Relaxed structures: Al4P3As

One point defect at a time was put into Al4P3As: P vacancy (site 2 of 4); P vacancy (site 3 of 4); As vacancy. The perfect cell has 32 atoms. Its lattice was held, and the atoms relaxed.

Al4P3As (Amm2), relaxed in r2SCAN (VASP):
{"group": "Amm2", "cell": {"a": 3.905, "b": 15.617, "c": 11.043}, "sites": [["Al", "2a", 0, 0, 0.5079], ["Al", "2a", 0, 0, 0.9963], ["Al", "4d", 0, 0.2472, 0.0021], ["Al", "4e", 0.5, 0.1238, 0.2445], ["Al", "4e", 0.5, 0.1262, 0.7513], ["As", "4d", 0, 0.1248, 0.3755], ["P", "2b", 0.5, 0, 0.1194], ["P", "2b", 0.5, 0, 0.6306], ["P", "4d", 0, 0.1252, 0.8745], ["P", "4e", 0.5, 0.2498, 0.125]]}

A neutral P vacancy (site 2 of 4) in Al4P3As (Amm2), 32-atom cell, spin-polarized, relaxed in r2SCAN (VASP):
31
Lattice="-7.8107 0 0 3.9053 -7.8086 5.5216 -3.9053 7.8086 5.5216" pbc="T T T"
Al -3.897 -0.02 0.014
Al -0.008 -0.02 0.014
P -3.891 -1.98 1.4
P -0.015 -1.98 1.4
P -7.813 1.93 1.367
P -3.903 1.93 1.367
Al -5.858 -1.64 2.6
Al -5.858 2.017 2.732
Al -1.953 1.953 2.734
Al -1.953 -1.983 2.805
P -1.953 -3.947 4.121
P -1.953 0.004 4.099
P -1.953 3.893 4.132
P -5.858 0.083 4.18
P -5.858 3.934 4.161
Al -4.007 -4.09 5.297
Al 0.101 -4.09 5.297
Al -3.855 0.02 5.52
Al -0.051 0.02 5.52
Al -7.829 3.89 5.517
Al -3.887 3.89 5.517
As -3.94 -2.06 6.793
As 0.034 -2.06 6.793
As -7.922 1.975 7.024
As -3.794 1.975 7.024
Al -1.953 -1.957 8.25
Al -5.858 -1.963 8.299
Al -5.858 1.926 8.302
Al -1.953 2.275 8.789
P -5.858 -0.029 9.695
P -1.953 0.011 9.695

A neutral P vacancy (site 2 of 4) in Al4P3As (Amm2), 32-atom cell, spin-polarized, relaxed in PBEsol (GPAW):
31
Lattice="-7.8186 0 0 3.9093 -7.8154 5.5257 -3.9093 7.8154 5.5257" pbc="T T T"
Al -3.902 -0.024 0.018
Al -0.008 -0.024 0.018
P -3.895 -1.987 1.406
P -0.014 -1.987 1.406
Al -5.864 -1.669 2.633
Al -5.864 2.025 2.724
Al -1.955 1.958 2.732
Al -1.955 -1.99 2.809
P -1.955 -3.952 4.133
P -1.955 0.006 4.097
P -1.955 3.898 4.134
P -5.864 0.096 4.189
P -5.864 3.941 4.164
Al -4.037 -4.095 5.277
Al 0.127 -4.095 5.277
Al -3.855 0.024 5.526
Al -0.054 0.024 5.526
Al -7.838 3.89 5.523
Al -3.89 3.89 5.523
As -3.948 -2.071 6.787
As 0.038 -2.071 6.787
P -3.915 -5.877 6.885
P 0.006 -5.877 6.885
As -7.946 1.976 7.044
As -3.782 1.976 7.044
Al -1.955 -1.958 8.247
Al -5.864 -1.96 8.306
Al -5.864 1.928 8.307
Al -1.955 2.297 8.818
P -5.864 -0.027 9.706
P -1.955 0.016 9.696

A neutral P vacancy (site 3 of 4) in Al4P3As (Amm2), 32-atom cell, spin-polarized, relaxed in r2SCAN (VASP):
{"group": "Imm2", "cell": {"a": 7.811, "b": 15.617, "c": 11.043}, "sites": [["Al", "4c", 0.2367, 0.5, 0.2749], ["Al", "4c", 0.2485, 0.5, 0.7445], ["Al", "4d", 0, 0.1216, 0.4998], ["Al", "4d", 0, 0.126, 0.001], ["Al", "4d", 0, 0.3767, 0.9966], ["Al", "4d", 0, 0.3782, 0.4853], ["Al", "8e", 0.2474, 0.2547, 0.7496], ["As", "8e", 0.247, 0.3776, 0.1315], ["P", "2a", 0, 0, 0.3686], ["P", "2a", 0, 0, 0.8825], ["P", "2b", 0, 0.5, 0.8698], ["P", "4d", 0, 0.2466, 0.3724], ["P", "4d", 0, 0.2513, 0.8755], ["P", "8e", 0.2445, 0.3765, 0.6185]]}

A neutral P vacancy (site 3 of 4) in Al4P3As (Amm2), 32-atom cell, spin-polarized, relaxed in PBEsol (GPAW):
{"group": "Imm2", "cell": {"a": 7.819, "b": 15.631, "c": 11.051}, "sites": [["Al", "4c", 0.2329, 0.5, 0.2789], ["Al", "4c", 0.2485, 0.5, 0.744], ["Al", "4d", 0, 0.1216, 0.5006], ["Al", "4d", 0, 0.1259, 0.0008], ["Al", "4d", 0, 0.3768, 0.9968], ["Al", "4d", 0, 0.3807, 0.4826], ["Al", "8e", 0.2471, 0.255, 0.7491], ["As", "8e", 0.2466, 0.3784, 0.1327], ["P", "2a", 0, 0, 0.3683], ["P", "2a", 0, 0, 0.882], ["P", "2b", 0, 0.5, 0.8695], ["P", "4d", 0, 0.2473, 0.3723], ["P", "4d", 0, 0.2514, 0.8755], ["P", "8e", 0.2434, 0.3767, 0.6172]]}

A neutral As vacancy in Al4P3As (Amm2), 32-atom cell, spin-polarized, relaxed in r2SCAN (VASP):
31
Lattice="-7.8107 0 0 3.9053 -7.8086 5.5216 -3.9053 7.8086 5.5216" pbc="T T T"
Al -7.811 0.005 0.062
P 0 -1.952 1.398
P -7.811 1.963 1.395
Al -5.824 -1.968 2.727
Al -1.986 -1.968 2.727
Al -5.844 1.968 2.743
Al -1.967 1.968 2.743
P -5.854 -3.883 4.139
P -1.957 -3.883 4.139
P -5.862 -0.024 4.084
P -1.949 -0.024 4.084
P -5.847 3.898 4.145
P -1.964 3.898 4.145
Al -3.905 0.004 5.418
Al -3.905 -3.948 5.487
Al 0 -3.563 5.504
Al 0 -0.42 5.457
Al -7.811 3.871 5.501
Al -3.905 3.948 5.52
Al 0 -7.732 5.568
P 0 -5.675 6.872
As -3.905 -1.945 6.897
As -7.811 1.754 6.852
As -3.905 1.944 6.906
P -7.811 5.852 6.852
Al -5.875 1.939 8.337
Al -1.935 1.939 8.337
Al -5.873 -1.929 8.383
Al -1.937 -1.929 8.383
P -5.867 0.016 9.732
P -1.944 0.016 9.732

A neutral As vacancy in Al4P3As (Amm2), 32-atom cell, spin-polarized, relaxed in PBEsol (GPAW):
31
Lattice="-7.8186 0 0 3.9093 -7.8154 5.5257 -3.9093 7.8154 5.5257" pbc="T T T"
Al 0 0.001 0.062
P 0 -1.954 1.405
P -7.819 1.961 1.399
Al -5.83 -1.969 2.735
Al -1.989 -1.969 2.735
Al -5.849 1.963 2.748
Al -1.97 1.963 2.748
P -5.878 -0.027 4.1
P -1.94 -0.027 4.1
P -5.849 3.909 4.136
P -1.969 3.909 4.136
P -5.867 -3.882 4.155
P -1.952 -3.882 4.155
Al -3.909 0.011 5.414
Al -3.909 -3.959 5.489
Al 0 -3.552 5.538
Al 0 -0.452 5.496
Al -7.819 3.881 5.495
Al -3.909 3.957 5.521
Al 0 -7.742 5.567
As -7.819 1.749 6.846
P 0 -5.677 6.872
As -3.909 -1.945 6.889
As -3.909 1.95 6.913
P -7.819 5.857 6.857
Al -5.885 1.947 8.347
Al -1.933 1.947 8.347
Al -5.887 -1.927 8.362
Al -1.931 -1.927 8.362
P -5.876 0.011 9.732
P -1.943 0.011 9.732
